Relaxed structures: In3GaSe2S2

Hydrostatic pressure was applied to In3GaSe2S2. The atoms and the lattice relaxed at each pressure.

In3GaSe2S2 (Cm), relaxed in LDA (CP2K):
{"group": "Cm", "cell": {"a": 11.258, "b": 3.899, "c": 8.982, "beta": 110.71}, "sites": [["Ga", "2a", 0.1222, 0, 0.9758], ["In", "2a", 0.1094, 0, 0.4759], ["In", "2a", 0.3827, 0.5, 0.5158], ["In", "2a", 0.3959, 0.5, 0.0059], ["S", "2a", 0.1536, 0.5, 0.838], ["S", "2a", 0.1555, 0.5, 0.3235], ["Se", "2a", 0.3397, 0, 0.174], ["Se", "2a", 0.341, 0, 0.6911]]}

In3GaSe2S2 (Cm), at 1.5 GPa, relaxed in r2SCAN+D3(BJ) (our DFT code):
{"group": "Cm", "cell": {"a": 11.339, "b": 3.903, "c": 8.992, "beta": 110.81}, "sites": [["Ga", "2a", 0.1229, 0, 0.9761], ["In", "2a", 0.1089, 0, 0.4775], ["In", "2a", 0.3821, 0.5, 0.5145], ["In", "2a", 0.3973, 0.5, 0.0057], ["S", "2a", 0.1544, 0.5, 0.839], ["S", "2a", 0.155, 0.5, 0.3249], ["Se", "2a", 0.3393, 0, 0.1726], ["Se", "2a", 0.3402, 0, 0.6896]]}

In3GaSe2S2 (Cm), at 1.5 GPa, relaxed in rVV10 (our DFT code):
{"group": "Cm", "cell": {"a": 11.58, "b": 3.998, "c": 8.982, "beta": 110.8}, "sites": [["Ga", "2a", 0.1229, 0, 0.9778], ["In", "2a", 0.1112, 0, 0.4827], ["In", "2a", 0.3804, 0.5, 0.5078], ["In", "2a", 0.3961, 0.5, 0.0046], ["S", "2a", 0.152, 0.5, 0.3223], ["S", "2a", 0.1531, 0.5, 0.8362], ["Se", "2a", 0.3403, 0, 0.1771], ["Se", "2a", 0.344, 0, 0.6917]]}

In3GaSe2S2 (Cm), at 1.5 GPa, relaxed in HSE06+D3(BJ) (our DFT code):
{"group": "Cm", "cell": {"a": 11.313, "b": 3.875, "c": 8.634, "beta": 111.14}, "sites": [["Ga", "2a", 0.1221, 0, 0.9786], ["In", "2a", 0.1111, 0, 0.483], ["In", "2a", 0.3809, 0.5, 0.5068], ["In", "2a", 0.3962, 0.5, 0.004], ["S", "2a", 0.1519, 0.5, 0.3194], ["S", "2a", 0.1534, 0.5, 0.8349], ["Se", "2a", 0.3403, 0, 0.1792], ["Se", "2a", 0.3441, 0, 0.6941]]}

In3GaSe2S2 (Cm), at 1.5 GPa, relaxed in LDA (CP2K):
{"group": "Cm", "cell": {"a": 11.36, "b": 3.897, "c": 8.471, "beta": 110.98}, "sites": [["Ga", "2a", 0.1228, 0, 0.9833], ["In", "2a", 0.1144, 0, 0.4934], ["In", "2a", 0.3779, 0.5, 0.4948], ["In", "2a", 0.3942, 0.5, 0.9971], ["S", "2a", 0.1475, 0.5, 0.3189], ["S", "2a", 0.1514, 0.5, 0.8339], ["Se", "2a", 0.3421, 0, 0.1823], ["Se", "2a", 0.3497, 0, 0.6963]]}

In3GaSe2S2 (Cm), at 3 GPa, relaxed in r2SCAN+D3(BJ) (our DFT code):
{"group": "Cm", "cell": {"a": 11.409, "b": 3.895, "c": 8.573, "beta": 110.95}, "sites": [["Ga", "2a", 0.1231, 0, 0.9807], ["In", "2a", 0.1124, 0, 0.4903], ["In", "2a", 0.3788, 0.5, 0.4995], ["In", "2a", 0.3964, 0.5, 0.9998], ["S", "2a", 0.1496, 0.5, 0.3212], ["S", "2a", 0.1532, 0.5, 0.8352], ["Se", "2a", 0.3405, 0, 0.179], ["Se", "2a", 0.3461, 0, 0.6943]]}

In3GaSe2S2 (Cm), at 3 GPa, relaxed in rVV10 (our DFT code):
{"group": "Cm", "cell": {"a": 11.611, "b": 3.981, "c": 8.654, "beta": 111.04}, "sites": [["Ga", "2a", 0.1232, 0, 0.9822], ["In", "2a", 0.1138, 0, 0.4934], ["In", "2a", 0.3778, 0.5, 0.4956], ["In", "2a", 0.3954, 0.5, 0.9989], ["S", "2a", 0.1474, 0.5, 0.3194], ["S", "2a", 0.1518, 0.5, 0.833], ["Se", "2a", 0.3418, 0, 0.182], ["Se", "2a", 0.3489, 0, 0.6955]]}

In3GaSe2S2 (Cm), at 3 GPa, relaxed in HSE06+D3(BJ) (our DFT code):
{"group": "Cm", "cell": {"a": 11.326, "b": 3.86, "c": 8.392, "beta": 111.29}, "sites": [["Ga", "2a", 0.1221, 0, 0.9818], ["In", "2a", 0.1131, 0, 0.4909], ["In", "2a", 0.379, 0.5, 0.4979], ["In", "2a", 0.3958, 0.5, 0.0002], ["S", "2a", 0.1485, 0.5, 0.3166], ["S", "2a", 0.1526, 0.5, 0.8326], ["Se", "2a", 0.3412, 0, 0.1831], ["Se", "2a", 0.3477, 0, 0.697]]}

In3GaSe2S2 (Cm), at 3 GPa, relaxed in LDA (CP2K):
{"group": "Cm", "cell": {"a": 11.372, "b": 3.881, "c": 8.244, "beta": 111.12}, "sites": [["Ga", "2a", 0.1233, 0, 0.9892], ["In", "2a", 0.1165, 0, 0.5031], ["In", "2a", 0.3757, 0.5, 0.4834], ["In", "2a", 0.393, 0.5, 0.9899], ["S", "2a", 0.1438, 0.5, 0.3172], ["S", "2a", 0.1501, 0.5, 0.8326], ["Se", "2a", 0.3439, 0, 0.1858], ["Se", "2a", 0.3537, 0, 0.6987]]}

In3GaSe2S2 (Cm), at 6 GPa, relaxed in r2SCAN+D3(BJ) (our DFT code):
{"group": "Cm", "cell": {"a": 11.425, "b": 3.864, "c": 8.182, "beta": 111.09}, "sites": [["Ga", "2a", 0.3764, 0.5, 0.0108], ["In", "2a", 0.105, 0, 0.0105], ["In", "2a", 0.1246, 0, 0.5182], ["In", "2a", 0.3845, 0.5, 0.4945], ["S", "2a", 0.3483, 0, 0.1671], ["S", "2a", 0.3556, 0, 0.6818], ["Se", "2a", 0.1482, 0.5, 0.3016], ["Se", "2a", 0.1574, 0.5, 0.8155]]}

In3GaSe2S2 (Cm), at 6 GPa, relaxed in rVV10 (our DFT code):
{"group": "Cm", "cell": {"a": 11.581, "b": 3.942, "c": 8.319, "beta": 111.3}, "sites": [["Ga", "2a", 0.3765, 0.5, 0.0105], ["In", "2a", 0.1057, 0, 0.0095], ["In", "2a", 0.1248, 0, 0.5178], ["In", "2a", 0.384, 0.5, 0.4947], ["S", "2a", 0.3499, 0, 0.1694], ["S", "2a", 0.357, 0, 0.6839], ["Se", "2a", 0.1463, 0.5, 0.3006], ["Se", "2a", 0.1559, 0.5, 0.8135]]}

In3GaSe2S2 (Cm), at 6 GPa, relaxed in HSE06+D3(BJ) (our DFT code):
{"group": "Cm", "cell": {"a": 11.296, "b": 3.828, "c": 8.123, "beta": 111.48}, "sites": [["Ga", "2a", 0.3777, 0.5, 0.0135], ["In", "2a", 0.1044, 0, 0.0036], ["In", "2a", 0.1227, 0, 0.5107], ["In", "2a", 0.3854, 0.5, 0.5014], ["S", "2a", 0.3488, 0, 0.1706], ["S", "2a", 0.3546, 0, 0.6872], ["Se", "2a", 0.1488, 0.5, 0.2995], ["Se", "2a", 0.1575, 0.5, 0.8135]]}

In3GaSe2S2 (Cm), at 6 GPa, relaxed in LDA (CP2K):
{"group": "Cm", "cell": {"a": 11.317, "b": 3.848, "c": 8.021, "beta": 111.26}, "sites": [["Ga", "2a", 0.3762, 0.5, 0.0037], ["In", "2a", 0.108, 0, 0.0166], ["In", "2a", 0.126, 0, 0.5258], ["In", "2a", 0.3822, 0.5, 0.4885], ["S", "2a", 0.3515, 0, 0.1691], ["S", "2a", 0.3592, 0, 0.6856], ["Se", "2a", 0.1429, 0.5, 0.299], ["Se", "2a", 0.154, 0.5, 0.8116]]}
